Relaxed structures: Na2PtC6N6

In Na2PtC6N6, a fraction x of the Na atoms was replaced by Rb. Every composition used one cell of 15 atoms with 2 of these sites, and the atoms and the lattice relaxed.

RbNaPtC6N6 (P312), relaxed in r2SCAN (GPAW):
{"group": "P312", "cell": {"a": 7.159, "c": 6.665}, "sites": [["C", "6l", 0.2352, 0.0157, 0.3237], ["N", "6l", 0.3762, 0.044, 0.2196], ["Na", "1e", "2/3", "1/3", 0], ["Pt", "1b", 0, 0, 0.5], ["Rb", "1c", "1/3", "2/3", 0]]}

Rb2PtC6N6 (P-31m), relaxed in r2SCAN (GPAW):
{"group": "P-31m", "cell": {"a": 7.836, "c": 6.581}, "sites": [["C", "6k", 0, 0.2095, 0.3238], ["N", "6k", 0, 0.3303, 0.2227], ["Pt", "1b", 0, 0, 0.5], ["Rb", "2c", "1/3", "2/3", 0]]}
